Relaxed structures: ReWS3Se

In ReWS3Se, every Re atom was replaced by Ti, Nb, Sn or Hf. Each began in the structure of ReWS3Se, and the atoms and the lattice relaxed within its symmetry.

HfWS3Se (P3m1), held on the lattice of ReWS3Se, relaxed in PBE+D3(BJ):
{"group": "P3m1", "cell": {"a": 3.214, "c": 12.059}, "sites": [["Hf", "1a", 0, 0, 0.2471], ["S", "1a", 0, 0, 0.8845], ["S", "1c", "2/3", "1/3", 0.1113], ["S", "1c", "2/3", "1/3", 0.3841], ["Se", "1a", 0, 0, 0.6154], ["W", "1c", "2/3", "1/3", 0.7577]]}
